Relaxed structures: GeSiO4

One point defect at a time was put into GeSiO4: Ge-on-Si antisite; Si interstitial; Li interstitial. The perfect cell has 24 atoms. Its lattice was held, and the atoms relaxed.

A neutral Ge-on-Si antisite in GeSiO4 (C2221), 24-atom cell, relaxed in PBEsol:
{"group": "C2", "cell": {"a": 15.694, "b": 7.07, "c": 7.065, "beta": 116.75}, "sites": [["Ge", "2a", 0, 0.6893, 0], ["Ge", "4c", 0.1256, 0.3691, 0.9372], ["Ge", "4c", 0.1263, 0.8797, 0.4485], ["O", "4c", 0.0209, 0.3287, 0.7045], ["O", "4c", 0.0212, 0.8341, 0.218], ["O", "4c", 0.0968, 0.0705, 0.565], ["O", "4c", 0.1049, 0.5594, 0.0701], ["O", "4c", 0.1524, 0.1747, 0.1065], ["O", "4c", 0.1567, 0.6894, 0.6244], ["O", "4c", 0.2262, 0.4143, 0.9], ["O", "4c", 0.2277, 0.931, 0.4164], ["Si", "2b", 0, 0.1942, 0.5], ["Si", "4c", 0.2495, 0.0572, 0.25]]}

A neutral Si interstitial in GeSiO4 (C2221), 24-atom cell, relaxed in PBEsol:
25
Lattice="-7.0651 0 0 0 -7.0705 0 3.5325 3.5353 7.0071" pbc="T T T"
Ge -5.579 -0.006 0.07
O -6.769 -1.304 0.445
Ge -1.993 -3.613 0.51
Si -3.751 -1.891 0.509
O -2.701 -5.227 0.695
O -5.022 -6.232 1.556
O -0.72 -3.414 1.746
Si 0.279 -2.155 1.816
Si -3.502 -5.864 1.949
O -5.219 -2.791 1.923
O -2.699 -0.173 2.371
O -0.083 -1.26 3.138
O -3.592 -4.805 3.212
Ge -4.68 -3.483 3.507
O -0.814 1.465 3.468
Ge -1.398 -0.184 3.569
O -3.894 -2.104 4.16
O 0.977 -3.859 4.427
Si -0.374 2.372 4.735
O -2.11 -0.508 5.127
O -1.472 -3.671 5.353
Si -3.503 -1.295 5.529
O -0.049 1.265 5.909
O 2.408 -0.226 5.964
O -3.265 -2.29 6.761

A neutral Li interstitial in GeSiO4 (C2221), 24-atom cell, relaxed in PBEsol:
25
Lattice="-7.0651 0 0 0 -7.0705 0 3.5325 3.5353 7.0071" pbc="T T T"
O -6.689 -1.354 0.317
O -3.379 -4.687 0.448
O -1.265 -3.063 1.45
O -4.778 0.388 1.42
Si -3.51 -5.708 1.748
Si 0.058 -2.142 1.727
O -5.675 -3.106 1.97
O -2.171 0.455 1.974
O -0.152 -1.219 3.046
O -3.769 -4.882 3.128
Ge -1.248 0.113 3.445
Ge -4.781 -3.488 3.494
O -0.236 1.506 3.81
O -3.684 -2.156 3.892
O 1.362 -3.831 4.964
O -2.142 -0.27 4.969
Si -3.474 -1.234 5.212
Si 0.023 2.332 5.191
O -1.245 -3.764 5.518
O 2.267 -0.313 5.489
O 0.153 1.311 6.49
O -3.157 -2.021 6.622
Ge -2.178 -3.455 6.973
Li -1.425 0.08 6.973
Ge 1.389 0.08 6.973
